LuGeTeO6 (P312)

LuGeTeO6 was derived from LaGeTeO6 (P312) by replacing La by Lu.

How was it computed?
We optimised the atoms and lattice with plane-wave r2SCAN in VASP, keeping the symmetry. For comparison we relaxed it with the machine-learned potential MACE-MPA-0 and SOGGA11 (VASP).

Computing times, on virtual CPUs of a shared Intel Xeon server
Method | k-points | One run
r2SCAN (VASP) | 7×7×7 | not given
r2SCAN (GPAW) | 7×7×7 | 2.7 min on 8 CPUs
SOGGA11 (VASP) | 7×7×7 | not given
r2SCAN+rVV10 (VASP) | 7×7×7 | not given
MACE-MPA-0 | n/a | under 1 s on 1 CPU
One run is the wall time to compute the 9-atom cell from scratch, at fixed geometry with those k-points, plus any analysis of its bands, orbitals and charges, which differs between methods.

A machine-learned potential finds that this structure, once disturbed, distorts and gains at least 33 meV per atom. SOGGA11 is a GGA of the Minnesota family, which keeps the gradient expansion to second order and was otherwise fitted to molecules. The density of states is a broadened average over interpolated bands, and can be 20% or more from the value at the Fermi level itself. A review of the runs doubts the density of states, as the average over energy may be far from the value at the Fermi level itself, and can even change the other way.

Where are the atoms?
data_LuGeTeO6
_symmetry_space_group_name_H-M 'P312'
_symmetry_Int_Tables_number 149
_cell_length_a 5.161
_cell_length_b 5.161
_cell_length_c 4.768
_cell_angle_alpha 90
_cell_angle_beta 90
_cell_angle_gamma 120
loop_
_atom_site_label
_atom_site_fract_x
_atom_site_fract_y
_atom_site_fract_z
O1 0.0206 0.6531 0.2751
Ge1 0.3333 0.6667 0.5
Te1 0.6667 0.3333 0.5
Lu1 0 0 0

What is known of its stability?
At 0 K, MACE-MPA-0 finds it unstable, with imaginary vibration in a supercell of 72 atoms (down to 124i cm⁻¹).

What does the calculation predict?
Property | r2SCAN | MACE-MPA-0 | SOGGA11
Formation energy (eV/atom) | −2.049 | −2.073 | −1.526
Volume per atom (Å³) | 12.22 | 12.49 | 12.78
Bulk modulus (GPa) | n/a | 138 | n/a
Density of states at E_F (states/eV per atom) | 0.46 | n/a | 0.52

It has no band gap in r2SCAN, and the states at the Fermi level are mainly O p and Te s. The hybrid HSE06 in the program VASP has no result, as it failed a test of convergence. The hybrid N12-SX in the program VASP has no result, as it failed a test of convergence.